Relaxed structures: TaS2

Shear strain was applied to TaS2 between [11-20] and [0001]. The strain is the decrease of the right angle between them, in hundredths of a radian. Only the atoms relaxed in the strained cells.

TaS2 (R-3m), +0.75% shear strain between [11-20] and [0001], relaxed in r2SCAN+D3(BJ) (VASP):
{"group": "P-1", "cell": {"a": 3.363, "b": 3.363, "c": 6.333, "alpha": 74.81, "beta": 89.8, "gamma": 60.0}, "sites": [["S", "2i", 0.2528, 0.4976, 0.7486], ["Ta", "1a", 0, 0, 0]]}

TaS2 (R-3m), +0.75% shear strain between [11-20] and [0001], relaxed in rev-vdW-DF2 (VASP):
{"group": "P-1", "cell": {"a": 3.349, "b": 3.349, "c": 6.337, "alpha": 89.8, "beta": 74.89, "gamma": 60.0}, "sites": [["S", "2i", 0.4998, 0.7484, 0.2554], ["Ta", "1a", 0, 0, 0]]}

TaS2 (R-3m), +1.5% shear strain between [11-20] and [0001], relaxed in r2SCAN+D3(BJ) (VASP):
{"group": "P-1", "cell": {"a": 3.363, "b": 3.363, "c": 6.321, "alpha": 75.0, "beta": 89.59, "gamma": 60.0}, "sites": [["S", "2i", 0.2561, 0.4944, 0.7486], ["Ta", "1a", 0, 0, 0]]}

TaS2 (R-3m), +1.5% shear strain between [11-20] and [0001], relaxed in rev-vdW-DF2 (VASP):
{"group": "P-1", "cell": {"a": 3.349, "b": 3.349, "c": 6.325, "alpha": 89.59, "beta": 75.07, "gamma": 60.0}, "sites": [["S", "2i", 0.4968, 0.255, 0.7446], ["Ta", "1a", 0, 0, 0]]}

TaS2 (R-3m), +2.25% shear strain between [11-20] and [0001], relaxed in r2SCAN+D3(BJ) (VASP):
{"group": "P-1", "cell": {"a": 3.363, "b": 3.363, "c": 6.309, "alpha": 75.18, "beta": 89.38, "gamma": 60.0}, "sites": [["S", "2i", 0.2594, 0.4911, 0.7486], ["Ta", "1a", 0, 0, 0]]}

TaS2 (R-3m), +2.25% shear strain between [11-20] and [0001], relaxed in rev-vdW-DF2 (VASP):
{"group": "P-1", "cell": {"a": 3.349, "b": 3.349, "c": 6.314, "alpha": 89.38, "beta": 75.26, "gamma": 60.0}, "sites": [["S", "2i", 0.4934, 0.2583, 0.7446], ["Ta", "1a", 0, 0, 0]]}
